Crystal record: In2GaB3N6 (P-6)

In2GaB3N6 was derived from AlB2N3 (P63/mcm; itself made from BN by substitution) by replacing Al by In, then replacing 25% of the B by Ga in an ordered pattern.

Method
We optimised the atoms and lattice with plane-wave rev-vdW-DF2 in VASP, keeping the symmetry. We then ran the hybrid HSE06@PBE (GPAW), r2SCAN+rVV10 (VASP) and LDA (GPAW) on the result.

Computing times, on virtual CPUs of a shared server
Method | k-points | One run
rev-vdW-DF2 (VASP) | 6×6×4 | not given
LDA (GPAW) | 6×6×4 | 4.1 min on 2 CPUs
r2SCAN+rVV10 (VASP) | 6×6×4 | not given
HSE06@PBE (GPAW) | 4×4×2 | 3.4 min on 4 CPUs
One run is the wall time to compute the 12-atom cell from scratch, at fixed geometry with those k-points, plus any analysis of its bands, orbitals and charges, which differs between methods.

A machine-learned potential finds that this structure, once disturbed, distorts and gains at least 33 meV per atom.

Properties
Property | Method and value
Band gap (eV) | rev-vdW-DF2 gives 1.80, HSE06@PBE gives 2.90, r2SCAN+rVV10 gives 2.11, LDA gives 1.80
Formation energy (eV/atom) | rev-vdW-DF2 gives −0.318
Volume per atom (Å³) | rev-vdW-DF2 gives 13.31
Harmonic-mean electron mass (m_e) | LDA gives 0.702
Harmonic-mean hole mass (m_e) | LDA gives 1.24

In rev-vdW-DF2 the gap is direct; the valence edge is mainly N p.

Structure
The crystal is hexagonal (P-6). Its primitive cell in POSCAR format:
In2GaB3N6
1.0
5.1279 0 0
-2.5639 4.4409 0
0 0 7.0154
Ga B N In
1 3 6 2
Direct
0.6667 0.3333 0.75
0.6667 0.3333 0.25
0.3333 0.6667 0.75
0.3333 0.6667 0.25
0.9997 0.5855 0.25
0.5939 0.6382 0.75
0.5858 0.0003 0.25
0.3618 0.9558 0.75
0.4145 0.4142 0.25
0.0442 0.4061 0.75
0 0 0.75
0 0 0.25

In has 3 N at 1.98 to 2.12 Å; Ga has 3 N at 1.78 Å; B has 3 N at 1.42 to 1.55 Å.